Orthorhombic TaAg6Al5 from first principles

This crystal was derived from TaRu6Al5 (Cmmm) by replacing Ru by Ag.

How was it computed?
The geometry is from PBEsol (our DFT code, 420 eV cutoff) under symmetry constraints. Single-point runs followed with the hybrid HSE06 (our DFT code). Values from the machine-learned potential MACE-MPA-0 follow a separate relaxation.

Computing times, on virtual CPUs of a shared AMD EPYC server
Method | k-points | One run
PBEsol (our DFT code) | 8×8×5 | 61 s on 1 CPU
SCAN+rVV10 (VASP) | 8×8×5 | not given
HSE06 (our DFT code) | 8×8×5 | 73 s on 12 CPUs
MACE-MPA-0 | n/a | under 1 s on 1 CPU
One run is the wall time to compute the 12-atom cell from scratch, at fixed geometry with those k-points, plus any analysis of its bands, orbitals and charges, which differs between methods.

A machine-learned potential finds that this structure, once disturbed, distorts and gains at least 27 meV per atom. HSE06 tends to make a metal's bands too wide and its moments too large, so a GGA is often nearer to measurement. The density of states is a broadened average over interpolated bands, and can be 20% or more from the value at the Fermi level itself.

Where are the atoms?
The crystal is orthorhombic (Cmmm). Its primitive cell in fractional coordinates:
a, b, c = 6.986, 6.986, 6.968 Å; α, β, γ = 90°, 90°, 144.6°
Al 0 0 0.5
Al 0.6376 0.3624 0
Al 0.3624 0.6376 0
Al 0.6775 0.3225 0.5
Al 0.3225 0.6775 0.5
Ag 0.5 0.5 0.2923
Ag 0.5 0.5 0.7077
Ag 0.8256 0.1744 0.2364
Ag 0.1744 0.8256 0.7637
Ag 0.1744 0.8256 0.2364
Ag 0.8256 0.1744 0.7637
Ta 0 0 0

What does the calculation predict?
Property | PBEsol | HSE06 | MACE-MPA-0
Formation energy (eV/atom) | 0.032 | n/a | 0.063
Volume per atom (Å³) | 16.42 | n/a | 17.10
Density of states within 0.4 eV of E_F (states/eV per atom) | 0.40 | 0.30 | n/a
Highest phonon at Γ (cm⁻¹) | 336 | n/a | 322

It has no band gap in PBEsol. It has none in HSE06 either. r2SCAN in the program VASP has no result, as it relaxes the crystal to another structure.

What is known of its stability?
At 0 K, PBEsol finds it unstable, with imaginary vibration at the zone centre (down to 46i cm⁻¹). In PBEsol it is unstable against its elements.